Relaxed structures: In3Al2P3As2

In In3Al2P3As2, every In atom was replaced by Ga or Sb. Each began in the structure of In3Al2P3As2, and the atoms and the lattice relaxed within its symmetry.

In3Al2P3As2 (Imm2), relaxed in BLYP (VASP):
{"group": "Imm2", "cell": {"a": 4.196, "b": 4.211, "c": 29.924}, "sites": [["Al", "2b", 0, 0.5, 0.0076], ["Al", "2b", 0, 0.5, 0.5953], ["As", "2a", 0, 0, 0.7461], ["As", "2a", 0, 0, 0.961], ["In", "2b", 0, 0.5, 0.1906], ["In", "2b", 0, 0.5, 0.4051], ["In", "2b", 0, 0.5, 0.8013], ["P", "2a", 0, 0, 0.1382], ["P", "2a", 0, 0, 0.3533], ["P", "2a", 0, 0, 0.5516]]}

In3Al2P3As2 (Imm2), relaxed in N12 (VASP):
{"group": "Imm2", "cell": {"a": 4.062, "b": 4.07, "c": 28.785}, "sites": [["Al", "2a", 0, 0, 0.0078], ["Al", "2a", 0, 0, 0.5953], ["As", "2b", 0, 0.5, 0.746], ["As", "2b", 0, 0.5, 0.9609], ["In", "2a", 0, 0, 0.1905], ["In", "2a", 0, 0, 0.4049], ["In", "2a", 0, 0, 0.8014], ["P", "2b", 0, 0.5, 0.1383], ["P", "2b", 0, 0.5, 0.3532], ["P", "2b", 0, 0.5, 0.5517]]}

Ga3Al2P3As2 (Imm2), relaxed in r2SCAN (our DFT code):
{"group": "Imm2", "cell": {"a": 3.923, "b": 3.923, "c": 27.705}, "sites": [["Al", "2a", 0, 0, 0.0025], ["Al", "2a", 0, 0, 0.6002], ["As", "2b", 0, 0.5, 0.7495], ["As", "2b", 0, 0.5, 0.9505], ["Ga", "2a", 0, 0, 0.1975], ["Ga", "2a", 0, 0, 0.3984], ["Ga", "2a", 0, 0, 0.8014], ["P", "2b", 0, 0.5, 0.1488], ["P", "2b", 0, 0.5, 0.3499], ["P", "2b", 0, 0.5, 0.5514]]}

Ga3Al2P3As2 (Imm2), relaxed in PBEsol (our DFT code):
{"group": "Imm2", "cell": {"a": 3.917, "b": 3.917, "c": 27.652}, "sites": [["Al", "2a", 0, 0, 0.3997], ["Al", "2a", 0, 0, 0.9974], ["As", "2b", 0, 0.5, 0.5496], ["As", "2b", 0, 0.5, 0.7505], ["Ga", "2a", 0, 0, 0.1986], ["Ga", "2a", 0, 0, 0.6018], ["Ga", "2a", 0, 0, 0.8026], ["P", "2b", 0, 0.5, 0.1502], ["P", "2b", 0, 0.5, 0.3511], ["P", "2b", 0, 0.5, 0.9485]]}

Ga3Al2P3As2 (Imm2), relaxed in N12 (VASP):
{"group": "Imm2", "cell": {"a": 3.891, "b": 3.892, "c": 27.467}, "sites": [["Al", "2a", 0, 0, 0.4002], ["Al", "2a", 0, 0, 0.9967], ["As", "2b", 0, 0.5, 0.5487], ["As", "2b", 0, 0.5, 0.751], ["Ga", "2a", 0, 0, 0.1986], ["Ga", "2a", 0, 0, 0.6011], ["Ga", "2a", 0, 0, 0.8033], ["P", "2b", 0, 0.5, 0.1499], ["P", "2b", 0, 0.5, 0.3522], ["P", "2b", 0, 0.5, 0.9484]]}

Ga3Al2P3As2 (Imm2), relaxed in HSE06 (our DFT code):
{"group": "Imm2", "cell": {"a": 3.929, "b": 3.929, "c": 27.745}, "sites": [["Al", "2b", 0, 0.5, 0.0028], ["Al", "2b", 0, 0.5, 0.6001], ["As", "2a", 0, 0, 0.7493], ["As", "2a", 0, 0, 0.9507], ["Ga", "2b", 0, 0.5, 0.1973], ["Ga", "2b", 0, 0.5, 0.3986], ["Ga", "2b", 0, 0.5, 0.8014], ["P", "2a", 0, 0, 0.1485], ["P", "2a", 0, 0, 0.35], ["P", "2a", 0, 0, 0.5514]]}

Sb3Al2P3As2 (Imm2), unstable to distortion according to a learned potential, relaxed in PBEsol (our DFT code):
{"group": "Imm2", "cell": {"a": 3.88, "b": 3.928, "c": 33.612}, "sites": [["Al", "2b", 0, 0.5, 0.0114], ["Al", "2b", 0, 0.5, 0.5913], ["As", "2a", 0, 0, 0.744], ["As", "2a", 0, 0, 0.9684], ["P", "2a", 0, 0, 0.1315], ["P", "2a", 0, 0, 0.3551], ["P", "2a", 0, 0, 0.5517], ["Sb", "2b", 0, 0.5, 0.1838], ["Sb", "2b", 0, 0.5, 0.411], ["Sb", "2b", 0, 0.5, 0.8017]]}

Sb3Al2P3As2 (Imm2), unstable to distortion according to a learned potential, relaxed in BLYP (VASP):
{"group": "Imm2", "cell": {"a": 4.076, "b": 4.131, "c": 33.979}, "sites": [["Al", "2a", 0, 0, 0.0121], ["Al", "2a", 0, 0, 0.5908], ["As", "2b", 0, 0.5, 0.7441], ["As", "2b", 0, 0.5, 0.9702], ["P", "2b", 0, 0.5, 0.1295], ["P", "2b", 0, 0.5, 0.3551], ["P", "2b", 0, 0.5, 0.5517], ["Sb", "2a", 0, 0, 0.1821], ["Sb", "2a", 0, 0, 0.4127], ["Sb", "2a", 0, 0, 0.8017]]}

Sb3Al2P3As2 (Imm2), unstable to distortion according to a learned potential, relaxed in N12 (VASP):
{"group": "Imm2", "cell": {"a": 3.862, "b": 3.914, "c": 33.234}, "sites": [["Al", "2b", 0, 0.5, 0.0119], ["Al", "2b", 0, 0.5, 0.5911], ["As", "2a", 0, 0, 0.7441], ["As", "2a", 0, 0, 0.9691], ["P", "2a", 0, 0, 0.1308], ["P", "2a", 0, 0, 0.355], ["P", "2a", 0, 0, 0.5519], ["Sb", "2b", 0, 0.5, 0.1829], ["Sb", "2b", 0, 0.5, 0.4112], ["Sb", "2b", 0, 0.5, 0.802]]}

Sb3Al2P3As2 (Imm2), unstable to distortion according to a learned potential, relaxed in HSE06 (our DFT code):
{"group": "Imm2", "cell": {"a": 3.9, "b": 3.946, "c": 33.702}, "sites": [["Al", "2b", 0, 0.5, 0.0114], ["Al", "2b", 0, 0.5, 0.5912], ["As", "2a", 0, 0, 0.745], ["As", "2a", 0, 0, 0.9688], ["P", "2a", 0, 0, 0.131], ["P", "2a", 0, 0, 0.3542], ["P", "2a", 0, 0, 0.5516], ["Sb", "2b", 0, 0.5, 0.1828], ["Sb", "2b", 0, 0.5, 0.412], ["Sb", "2b", 0, 0.5, 0.8018]]}

Sb3Al2P3As2 (Imm2), unstable to distortion according to a learned potential, relaxed in LDA (CP2K):
{"group": "Imm2", "cell": {"a": 3.856, "b": 3.907, "c": 33.438}, "sites": [["Al", "2b", 0, 0.5, 0.0115], ["Al", "2b", 0, 0.5, 0.5912], ["As", "2a", 0, 0, 0.7439], ["As", "2a", 0, 0, 0.9689], ["P", "2a", 0, 0, 0.131], ["P", "2a", 0, 0, 0.3552], ["P", "2a", 0, 0, 0.5517], ["Sb", "2b", 0, 0.5, 0.1837], ["Sb", "2b", 0, 0.5, 0.4113], ["Sb", "2b", 0, 0.5, 0.8016]]}

Ga3Al2P3As2 (Imm2), held on the lattice of In3Al2P3As2, relaxed in r2SCAN (our DFT code):
{"group": "Imm2", "cell": {"a": 4.1, "b": 4.11, "c": 29.093}, "sites": [["Al", "2a", 0, 0, 0.0026], ["Al", "2a", 0, 0, 0.6], ["As", "2b", 0, 0.5, 0.7493], ["As", "2b", 0, 0.5, 0.9509], ["Ga", "2a", 0, 0, 0.1973], ["Ga", "2a", 0, 0, 0.3988], ["Ga", "2a", 0, 0, 0.8013], ["P", "2b", 0, 0.5, 0.1484], ["P", "2b", 0, 0.5, 0.35], ["P", "2b", 0, 0.5, 0.5514]]}

Ga3Al2P3As2 (Imm2), held on the lattice of In3Al2P3As2, relaxed in PBEsol (our DFT code):
{"group": "Imm2", "cell": {"a": 4.092, "b": 4.102, "c": 28.931}, "sites": [["Al", "2a", 0, 0, 0.0027], ["Al", "2a", 0, 0, 0.6001], ["As", "2b", 0, 0.5, 0.7493], ["As", "2b", 0, 0.5, 0.9508], ["Ga", "2a", 0, 0, 0.1973], ["Ga", "2a", 0, 0, 0.3986], ["Ga", "2a", 0, 0, 0.8013], ["P", "2b", 0, 0.5, 0.1485], ["P", "2b", 0, 0.5, 0.35], ["P", "2b", 0, 0.5, 0.5515]]}

Ga3Al2P3As2 (Imm2), held on the lattice of In3Al2P3As2, relaxed in N12 (VASP):
{"group": "Imm2", "cell": {"a": 4.063, "b": 4.072, "c": 28.764}, "sites": [["Al", "2a", 0, 0, 0.0034], ["Al", "2a", 0, 0, 0.5997], ["As", "2b", 0, 0.5, 0.7489], ["As", "2b", 0, 0.5, 0.9517], ["Ga", "2a", 0, 0, 0.1965], ["Ga", "2a", 0, 0, 0.3991], ["Ga", "2a", 0, 0, 0.8014], ["P", "2b", 0, 0.5, 0.1474], ["P", "2b", 0, 0.5, 0.3503], ["P", "2b", 0, 0.5, 0.5516]]}

Ga3Al2P3As2 (Imm2), held on the lattice of In3Al2P3As2, relaxed in HSE06 (our DFT code):
{"group": "Imm2", "cell": {"a": 4.1, "b": 4.11, "c": 29.062}, "sites": [["Al", "2b", 0, 0.5, 0.0028], ["Al", "2b", 0, 0.5, 0.5999], ["As", "2a", 0, 0, 0.7492], ["As", "2a", 0, 0, 0.9511], ["Ga", "2b", 0, 0.5, 0.1971], ["Ga", "2b", 0, 0.5, 0.3989], ["Ga", "2b", 0, 0.5, 0.8013], ["P", "2a", 0, 0, 0.1482], ["P", "2a", 0, 0, 0.3501], ["P", "2a", 0, 0, 0.5514]]}
